Computed properties of Au6In3Sb2 (P21/c)

The starting structure is a calculated one from the Alexandria database (agm005610221).

Structure relaxed by PBEsol in our DFT code. Also run on that structure: the hybrid HSE06 (our DFT code). Relaxed separately: the machine-learned potential PET-OMat-S.

Computing times, on virtual CPUs of a shared AMD EPYC server
Method | k-points | One run
PBEsol (our DFT code) | 5×4×3 | 83 s on 2 CPUs
OFR2 (VASP) | 5×4×3 | not given
HSE06 (our DFT code) | 5×4×3 | 88 s on 12 CPUs
HISS (our DFT code) | 5×4×3 | 90 s on 12 CPUs
PET-OMat-S | n/a | under 1 s on 1 CPU
One run is the wall time to compute the 22-atom cell from scratch, at fixed geometry with those k-points, plus any analysis of its bands, orbitals and charges, which differs between methods.

PBEsol: This metal's shear constants change too much with the k-mesh or smearing to give. HSE06 tends to make a metal's bands too wide and its moments too large, so a GGA is often nearer to measurement. The density of states is a broadened average over interpolated bands, and can be 20% or more from the value at the Fermi level itself.

The crystal is monoclinic (P21/c). Its primitive cell in extended XYZ format, in Å:
22
Lattice="6.3497 0 0.12 0 7.5075 0 -0.26 0 9.8494" pbc="T T T"
In 0 0 0
In -0.13 3.754 4.925
In 2.942 0.607 1.868
In 3.148 6.901 8.101
In 3.278 4.361 3.176
In 2.812 3.147 6.793
Sb 1.099 4.363 9.262
Sb 4.991 3.144 0.708
Sb 4.861 0.61 5.633
Sb 1.229 6.898 4.337
Au 0.952 0.877 6.939
Au 5.138 6.631 3.031
Au 5.008 4.631 7.956
Au 1.082 2.877 2.014
Au 1.093 5.509 6.696
Au 4.997 1.999 3.273
Au 4.867 1.755 8.198
Au 1.223 5.753 1.771
Au 2.111 1.779 9.316
Au 3.979 5.729 0.653
Au 3.849 5.533 5.578
Au 2.241 1.975 4.391

Method | Formation energy (eV/atom) | Volume per atom (Å³) | Bulk modulus (GPa) | Density of states within 0.4 eV of E_F (states/eV per atom)
PBEsol | −0.077 | 21.35 | 83 | 0.33
HSE06 | n/a | n/a | n/a | 0.28
PET-OMat-S | −0.098 | 22.65 | 67 | n/a

It has no band gap in PBEsol. It has none in HSE06 or HISS either. r2SCAN in the program VASP has no result, as its relaxation didn't settle in 14 steps.

At 0 K, PET-OMat-S finds no imaginary vibration in a supercell of 44 atoms.